Crystal record: YGaPb (P-62m)

The starting structure is that of PrPdPb (P-62m), with Pr replaced by Y and Pd replaced by Ga.

How was it computed?
We optimised the atoms and lattice with plane-wave PBEsol in GPAW, keeping the symmetry. For comparison we relaxed it with the machine-learned potential SevenNet-0.

Computing times, on virtual CPUs of a shared server
Method | k-points | One run
PBEsol (GPAW) | 5×5×8 | 2.7 min on 2 CPUs
SevenNet-0 | n/a | under 1 s on 1 CPU
One run is the wall time to compute the 9-atom cell from scratch, at fixed geometry with those k-points, plus any analysis of its bands, orbitals and charges, which differs between methods.

The density of states is a broadened average over interpolated bands, and can be 20% or more from the value at the Fermi level itself. PBEsol: This metal's shear constants change too much with the k-mesh or smearing to give.

Where are the atoms?
{"space_group": "P-62m (No. 189)", "abc_angstrom": [7.666, 7.666, 4.232], "angles": [90, 90, 120], "sites": [["Ga", "2c", 0.3333, 0.6667, 0], ["Ga", "1b", 0, 0, 0.5], ["Y", "3g", 0, 0.6164, 0.5], ["Pb", "3f", 0, 0.2771, 0]]}

What does the calculation predict?
Formation energy (eV/atom): PBEsol gives −0.443, SevenNet-0 gives −0.465
Volume per atom (Å³): PBEsol gives 23.93, SevenNet-0 gives 25.12
Bulk modulus (GPa): PBEsol gives 61, SevenNet-0 gives 55
Density of states at E_F (states/eV per atom): PBEsol gives 0.51
Highest phonon at Γ (cm⁻¹): PBEsol gives 166, SevenNet-0 gives 142

It has no band gap in PBEsol. With 7×7×10 k-points in place of 5×5×8, PBEsol gives a density of states at E_F of 0.56 states/eV per atom.

What is known of its stability?
At 0 K, PBEsol finds no imaginary vibration at the zone centre.